Relaxed structures: ZnSiP2

In ZnSiP2, one Zn atom in 8 was replaced by Mo, Ru or Pd. All runs used one cell of 32 atoms, in which the atoms and the lattice relaxed.

Mo substituting for Zn in ZnSiP2 (I-42d), 1 in 8, relaxed in r2SCAN:
{"group": "I-4", "cell": {"a": 7.601, "c": 21.04}, "sites": [["Mo", "2d", 0, 0.5, 0.75], ["P", "8g", 0.006, 0.7417, 0.4378], ["P", "8g", 0.0085, 0.7421, 0.9378], ["P", "8g", 0.0094, 0.2448, 0.6879], ["P", "8g", 0.0095, 0.2423, 0.1872], ["Si", "4e", 0, 0, 0.2486], ["Si", "4f", 0, 0.5, 0.5002], ["Si", "8g", 0.2489, 0.749, 0.3762], ["Zn", "2a", 0, 0, 0], ["Zn", "2b", 0, 0, 0.5], ["Zn", "2c", 0, 0.5, 0.25], ["Zn", "8g", 0.2479, 0.2487, 0.8748]]}

Mo substituting for Zn in ZnSiP2 (I-42d), 1 in 8, relaxed in PBEsol:
{"group": "I-4", "cell": {"a": 7.565, "c": 20.993}, "sites": [["Mo", "2d", 0, 0.5, 0.75], ["P", "8g", 0.0042, 0.7432, 0.4376], ["P", "8g", 0.0072, 0.7431, 0.9379], ["P", "8g", 0.0086, 0.2464, 0.6881], ["P", "8g", 0.0089, 0.2436, 0.1872], ["Si", "4e", 0, 0, 0.2484], ["Si", "4f", 0, 0.5, 0], ["Si", "8g", 0.2489, 0.7493, 0.3763], ["Zn", "2a", 0, 0, 0], ["Zn", "2b", 0, 0, 0.5], ["Zn", "2c", 0, 0.5, 0.25], ["Zn", "8g", 0.2471, 0.2486, 0.8745]]}

Mo substituting for Zn in ZnSiP2 (I-42d), 1 in 8, relaxed in r2SCAN+D3(BJ):
{"group": "I-4", "cell": {"a": 7.563, "c": 20.937}, "sites": [["Mo", "2d", 0, 0.5, 0.75], ["P", "8g", 0.0056, 0.7419, 0.4378], ["P", "8g", 0.0082, 0.7424, 0.9378], ["P", "8g", 0.0093, 0.2427, 0.1872], ["P", "8g", 0.0093, 0.2445, 0.6878], ["Si", "4e", 0, 0, 0.2487], ["Si", "4f", 0, 0.5, 0.5002], ["Si", "8g", 0.2487, 0.7489, 0.3762], ["Zn", "2a", 0, 0, 0], ["Zn", "2b", 0, 0, 0.5], ["Zn", "2c", 0, 0.5, 0.25], ["Zn", "8g", 0.2479, 0.2488, 0.8747]]}

Ru substituting for Zn in ZnSiP2 (I-42d), 1 in 8, relaxed in r2SCAN:
{"group": "I-4", "cell": {"a": 7.622, "c": 20.745}, "sites": [["P", "8g", 0.0071, 0.2483, 0.6917], ["P", "8g", 0.0076, 0.7439, 0.4364], ["P", "8g", 0.0086, 0.2423, 0.1871], ["P", "8g", 0.009, 0.7407, 0.9378], ["Ru", "2d", 0, 0.5, 0.75], ["Si", "4e", 0, 0, 0.2487], ["Si", "4f", 0, 0.5, 0.0011], ["Si", "8g", 0.2482, 0.251, 0.626], ["Zn", "2a", 0, 0, 0], ["Zn", "2b", 0, 0, 0.5], ["Zn", "2c", 0, 0.5, 0.25], ["Zn", "8g", 0.2473, 0.2516, 0.874]]}

Ru substituting for Zn in ZnSiP2 (I-42d), 1 in 8, relaxed in PBEsol:
{"group": "I-4", "cell": {"a": 7.588, "c": 20.69}, "sites": [["P", "8g", 0.0055, 0.2497, 0.6918], ["P", "8g", 0.0063, 0.7452, 0.4363], ["P", "8g", 0.0076, 0.2435, 0.1871], ["P", "8g", 0.008, 0.7418, 0.9379], ["Ru", "2d", 0, 0.5, 0.75], ["Si", "4e", 0, 0, 0.2487], ["Si", "4f", 0, 0.5, 0.0013], ["Si", "8g", 0.2476, 0.2511, 0.6261], ["Zn", "2a", 0, 0, 0], ["Zn", "2b", 0, 0, 0.5], ["Zn", "2c", 0, 0.5, 0.25], ["Zn", "8g", 0.2469, 0.2514, 0.8741]]}

Ru substituting for Zn in ZnSiP2 (I-42d), 1 in 8, relaxed in r2SCAN+D3(BJ):
{"group": "I-4", "cell": {"a": 7.585, "c": 20.635}, "sites": [["P", "8g", 0.0069, 0.248, 0.6916], ["P", "8g", 0.0072, 0.7442, 0.4364], ["P", "8g", 0.0082, 0.2426, 0.1871], ["P", "8g", 0.0088, 0.7409, 0.9378], ["Ru", "2d", 0, 0.5, 0.75], ["Si", "4e", 0, 0, 0.2487], ["Si", "4f", 0, 0.5, 0.0011], ["Si", "8g", 0.2482, 0.2508, 0.626], ["Zn", "2a", 0, 0, 0], ["Zn", "2b", 0, 0, 0.5], ["Zn", "2c", 0, 0.5, 0.25], ["Zn", "8g", 0.2473, 0.2517, 0.874]]}

Pd substituting for Zn in ZnSiP2 (I-42d), 1 in 8, relaxed in r2SCAN:
{"group": "I-4", "cell": {"a": 7.589, "c": 20.992}, "sites": [["P", "8g", 0.0053, 0.2416, 0.6882], ["P", "8g", 0.0078, 0.742, 0.4376], ["P", "8g", 0.0091, 0.7417, 0.9373], ["P", "8g", 0.0094, 0.2426, 0.1873], ["Pd", "2d", 0, 0.5, 0.75], ["Si", "4e", 0, 0, 0.249], ["Si", "4f", 0, 0.5, 0.5003], ["Si", "8g", 0.2479, 0.2496, 0.6254], ["Zn", "2a", 0, 0, 0], ["Zn", "2b", 0, 0, 0.5], ["Zn", "2c", 0, 0.5, 0.25], ["Zn", "8g", 0.2488, 0.7507, 0.1249]]}

Pd substituting for Zn in ZnSiP2 (I-42d), 1 in 8, relaxed in PBEsol:
{"group": "I-4", "cell": {"a": 7.553, "c": 20.948}, "sites": [["P", "8g", 0.0036, 0.2437, 0.6884], ["P", "8g", 0.007, 0.7432, 0.4375], ["P", "8g", 0.008, 0.7428, 0.9373], ["P", "8g", 0.0084, 0.2437, 0.1873], ["Pd", "2d", 0, 0.5, 0.75], ["Si", "4e", 0, 0, 0.2491], ["Si", "4f", 0, 0.5, 0.5002], ["Si", "8g", 0.2472, 0.2498, 0.6256], ["Zn", "2a", 0, 0, 0], ["Zn", "2b", 0, 0, 0.5], ["Zn", "2c", 0, 0.5, 0.25], ["Zn", "8g", 0.2486, 0.7506, 0.1249]]}

Pd substituting for Zn in ZnSiP2 (I-42d), 1 in 8, relaxed in r2SCAN+D3(BJ):
{"group": "I-4", "cell": {"a": 7.55, "c": 20.893}, "sites": [["P", "8g", 0.0049, 0.2417, 0.6881], ["P", "8g", 0.0076, 0.7422, 0.4376], ["P", "8g", 0.0089, 0.7419, 0.9373], ["P", "8g", 0.0091, 0.2429, 0.1873], ["Pd", "2d", 0, 0.5, 0.75], ["Si", "4e", 0, 0, 0.249], ["Si", "4f", 0, 0.5, 0.5003], ["Si", "8g", 0.2478, 0.2495, 0.6255], ["Zn", "2a", 0, 0, 0], ["Zn", "2b", 0, 0, 0.5], ["Zn", "2c", 0, 0.5, 0.25], ["Zn", "8g", 0.2487, 0.7507, 0.1249]]}
